Relaxed structures: HfTiMnRh

In HfTiMnRh, every Rh atom was replaced by Ni, Pd or Ir. Each began in the structure of HfTiMnRh, and the atoms and the lattice relaxed within its symmetry.

HfTiMnRh (P4mm), relaxed in LDA (VASP):
{"group": "P4mm", "cell": {"a": 3.046, "c": 6.16}, "sites": [["Hf", "1a", 0, 0, 0.001], ["Mn", "1b", 0.5, 0.5, 0.2524], ["Rh", "1b", 0.5, 0.5, 0.7269], ["Ti", "1a", 0, 0, 0.4725]]}

HfTiMnRh (P4mm), relaxed in MS-PBEl (VASP):
{"group": "P4mm", "cell": {"a": 3.099, "c": 6.241}, "sites": [["Hf", "1a", 0, 0, 0.0005], ["Mn", "1b", 0.5, 0.5, 0.2504], ["Rh", "1b", 0.5, 0.5, 0.7287], ["Ti", "1a", 0, 0, 0.4731]]}

HfTiMnRh (P4mm), relaxed in HSE06 (our DFT code):
{"group": "P4mm", "cell": {"a": 3.1, "c": 6.251}, "sites": [["Hf", "1a", 0, 0, 0.0009], ["Mn", "1b", 0.5, 0.5, 0.2525], ["Rh", "1b", 0.5, 0.5, 0.7278], ["Ti", "1a", 0, 0, 0.4715]]}

HfTiMnNi (P4mm), relaxed in PBEsol (our DFT code):
{"group": "P4mm", "cell": {"a": 3.056, "c": 6.032}, "sites": [["Hf", "1a", 0, 0, 0.9936], ["Mn", "1b", 0.5, 0.5, 0.2556], ["Ni", "1b", 0.5, 0.5, 0.7242], ["Ti", "1a", 0, 0, 0.4793]]}

HfTiMnNi (P4mm), relaxed in MS-PBEl (VASP):
{"group": "P4mm", "cell": {"a": 3.082, "c": 6.043}, "sites": [["Hf", "1a", 0, 0, 0.9941], ["Mn", "1b", 0.5, 0.5, 0.2513], ["Ni", "1b", 0.5, 0.5, 0.7267], ["Ti", "1a", 0, 0, 0.4806]]}

HfTiMnNi (P4mm), relaxed in HSE06 (our DFT code):
{"group": "P4mm", "cell": {"a": 3.1, "c": 6.016}, "sites": [["Hf", "1a", 0, 0, 0.9925], ["Mn", "1b", 0.5, 0.5, 0.2543], ["Ni", "1b", 0.5, 0.5, 0.7277], ["Ti", "1a", 0, 0, 0.4781]]}

HfTiMnPd (P4mm), relaxed in PBEsol (our DFT code):
{"group": "P4mm", "cell": {"a": 3.056, "c": 6.482}, "sites": [["Hf", "1a", 0, 0, 0.0107], ["Mn", "1b", 0.5, 0.5, 0.256], ["Pd", "1b", 0.5, 0.5, 0.7212], ["Ti", "1a", 0, 0, 0.4648]]}

HfTiMnPd (P4mm), relaxed in MS-PBEl (VASP):
{"group": "P4mm", "cell": {"a": 3.121, "c": 6.34}, "sites": [["Hf", "1a", 0, 0, 0.0066], ["Mn", "1b", 0.5, 0.5, 0.2528], ["Pd", "1b", 0.5, 0.5, 0.7248], ["Ti", "1a", 0, 0, 0.4685]]}

HfTiMnPd (P4mm), relaxed in HSE06 (our DFT code):
{"group": "P4mm", "cell": {"a": 3.142, "c": 6.302}, "sites": [["Hf", "1a", 0, 0, 0.0069], ["Mn", "1b", 0.5, 0.5, 0.2529], ["Pd", "1b", 0.5, 0.5, 0.7257], ["Ti", "1a", 0, 0, 0.4672]]}

HfTiMnIr (P4mm), relaxed in PBEsol (our DFT code):
{"group": "P4mm", "cell": {"a": 3.08, "c": 6.24}, "sites": [["Hf", "1a", 0, 0, 0.0021], ["Ir", "1b", 0.5, 0.5, 0.7255], ["Mn", "1b", 0.5, 0.5, 0.2528], ["Ti", "1a", 0, 0, 0.4723]]}

HfTiMnIr (P4mm), relaxed in LDA (VASP):
{"group": "P4mm", "cell": {"a": 3.054, "c": 6.194}, "sites": [["Hf", "1a", 0, 0, 0.0029], ["Ir", "1b", 0.5, 0.5, 0.7258], ["Mn", "1b", 0.5, 0.5, 0.2526], ["Ti", "1a", 0, 0, 0.4715]]}

HfTiMnIr (P4mm), relaxed in MS-PBEl (VASP):
{"group": "P4mm", "cell": {"a": 3.096, "c": 6.266}, "sites": [["Hf", "1a", 0, 0, 0.0008], ["Ir", "1b", 0.5, 0.5, 0.7269], ["Mn", "1b", 0.5, 0.5, 0.2524], ["Ti", "1a", 0, 0, 0.4725]]}

HfTiMnIr (P4mm), relaxed in HSE06 (our DFT code):
{"group": "P4mm", "cell": {"a": 3.099, "c": 6.286}, "sites": [["Hf", "1a", 0, 0, 0.0028], ["Ir", "1b", 0.5, 0.5, 0.7263], ["Mn", "1b", 0.5, 0.5, 0.2526], ["Ti", "1a", 0, 0, 0.4709]]}

HfTiMnNi (P4mm), held on the lattice of HfTiMnRh, relaxed in r2SCAN (our DFT code):
{"group": "P4mm", "cell": {"a": 3.102, "c": 6.249}, "sites": [["Hf", "1a", 0, 0, 0.9952], ["Mn", "1b", 0.5, 0.5, 0.2545], ["Ni", "1b", 0.5, 0.5, 0.7254], ["Ti", "1a", 0, 0, 0.4776]]}

HfTiMnNi (P4mm), held on the lattice of HfTiMnRh, relaxed in PBEsol (our DFT code):
{"group": "P4mm", "cell": {"a": 3.076, "c": 6.213}, "sites": [["Hf", "1a", 0, 0, 0.9956], ["Mn", "1b", 0.5, 0.5, 0.256], ["Ni", "1b", 0.5, 0.5, 0.7234], ["Ti", "1a", 0, 0, 0.4777]]}

HfTiMnNi (P4mm), held on the lattice of HfTiMnRh, relaxed in MS-PBEl (VASP):
{"group": "P4mm", "cell": {"a": 3.099, "c": 6.238}, "sites": [["Hf", "1a", 0, 0, 0.9951], ["Mn", "1b", 0.5, 0.5, 0.2532], ["Ni", "1b", 0.5, 0.5, 0.7262], ["Ti", "1a", 0, 0, 0.4782]]}

HfTiMnNi (P4mm), held on the lattice of HfTiMnRh, relaxed in HSE06 (our DFT code):
{"group": "P4mm", "cell": {"a": 3.1, "c": 6.251}, "sites": [["Hf", "1a", 0, 0, 0.9947], ["Mn", "1b", 0.5, 0.5, 0.2546], ["Ni", "1b", 0.5, 0.5, 0.7269], ["Ti", "1a", 0, 0, 0.4764]]}
